Computed properties of Sr2CaNSb (P4/mmm)

This crystal was built from Ca3NSb (Pm-3m) by replacing 66.7% of the Ca by Sr in an ordered pattern.

VASP relaxed the cell in PBEsol, with PBE PAW potentials (N, Ca_sv, Sr_sv, Sb), a 520 eV cutoff, Gaussian smearing of 0.02 eV. That geometry also served for the hybrid PBE0 (VASP). A copy was also relaxed with the machine-learned potential PET-OMAD-S.

Computing times, on virtual CPUs of a shared server
Method | k-points | One run
PBEsol (VASP) | 5×5×5 | 30 s on 1 CPU
LAK (VASP) | 5×5×5 | 88 s on 1 CPU
PBE0 (VASP) | 3×3×3 | 2.3 min on 1 CPU
PET-OMAD-S | n/a | under 1 s on 1 CPU
One run is the wall time to compute the 5-atom cell from scratch, at fixed geometry with those k-points, plus any analysis of its bands, orbitals and charges, which differs between methods.

The thermal expansion is from quasi-harmonic theory to first order, for the perfect crystal. Against 85 measured crystals, PBEsol's mean coefficient was typically 8% off in insulators and 12% in metals, mostly too low, and one time in ten a quarter off or more. The phonons were computed in supercells, with k-meshes of their own.

The crystal is tetragonal (P4/mmm). Its primitive cell in extended XYZ format, in Å:
5
Lattice="4.8411 0 0 0 5.1418 0 0 0 5.1418" pbc="T T T"
N 2.421 2.571 2.571
Ca 0 2.571 2.571
Sr 2.421 0 2.571
Sr 2.421 2.571 0
Sb 0 0 0

At 0 K, PBEsol finds no imaginary vibration at the zone centre, though PET-OMAD-S finds a vibration that is very soft or unstable.

Property | Method and value
Band gap (eV) | PBEsol gives 0.05, PBE0 gives 1.50
Formation energy (eV/atom) | PBEsol gives −1.044
Volume per atom (Å³) | PBEsol gives 25.60, PET-OMAD-S gives 25.39
Mean linear thermal expansion coefficient at 300 K (10⁻⁶/K) | PBEsol gives 13.2

The PBEsol gap is so narrow that the bands may be crossed or inverted.